Mo2Ga (I4/mmm)

Mo2Ga was built from Mo2Al (I4/mmm) by replacing Al by Ga.

How was it computed?
r2SCAN: meta-GGA DFT (our DFT code), gave the structure
PBEsol: plane-wave DFT (our DFT code), relaxed for itself

Computing times, on virtual CPUs of a shared AMD EPYC server
Method | k-points | One run
r2SCAN (our DFT code) | 13×13×13 | 34 s on 1 CPU
PBEsol (our DFT code) | 13×13×13 | 25 s on 1 CPU
TPSS (VASP) | 13×13×13 | not given
r2SCAN-L (VASP) | 13×13×13 | not given
HSE06 (our DFT code) | 11×11×11 | 59 s on 6 CPUs
HISS (our DFT code) | 11×11×11 | 46 s on 6 CPUs
One run is the wall time to compute the 3-atom cell from scratch, at fixed geometry with those k-points, plus any analysis of its bands, orbitals and charges, which differs between methods.

The plasma energy is the unscreened one, from the bands' slopes on the Fermi surface, which was sampled on a fine grid of its own, and not on the k-mesh. It is not the plasmon's energy, which is shifted by transitions between bands. Among metals that have been measured, Drude fits to optical data mostly come within 10% of such values for simple and noble metals. They are up to about 40% lower for transition metals and their compounds, and lower still for strongly correlated ones. The mean over directions is a root mean square. The resistivity is only the part that phonons cause in a perfect, ordered crystal, by the Boltzmann equation with harmonic phonons and no thermal expansion. In tests, half of 74 compounds measured 1.1 to 2 times r2SCAN's value, or 1.2 to 2.1 times PBEsol's, in part from their defects. A quarter measured more, carbides often several times as much, and a few about a third less than was computed. With a mean free path under about 3 nm a real metal's resistivity begins to saturate. That is left out, and may be why PBEsol puts titanium's and vanadium's about 25% high. Vanadium's is 60% high in r2SCAN, which makes its coupling too strong. The mean over directions is the inverse of the mean conductivity, and is near a polycrystal's value.

Where are the atoms?
{"space_group": "I4/mmm (No. 139)", "abc_angstrom": [3.25, 3.25, 8.678], "angles": [90, 90, 90], "sites": [["Ga", "2a", 0, 0, 0], ["Mo", "4e", 0, 0, 0.3268]]}

What does the calculation predict?
Property | Method and value
Formation energy (eV/atom) | r2SCAN gives −0.086, PBEsol gives −0.095
Volume per atom (Å³) | r2SCAN gives 15.28, PBEsol gives 15.01
Resistivity from phonons at 300 K (mean over directions), in μΩ cm | r2SCAN gives 58.6, PBEsol gives 53.5
Drude plasma energy (mean over directions), in eV | r2SCAN gives 5.11, PBEsol gives 4.91

It has no band gap in r2SCAN, and the states at the Fermi level are mainly Mo d. It has none in HSE06 or HISS either.

What is known of its stability?
At 0 K, r2SCAN finds no imaginary vibration in a supercell of 192 atoms.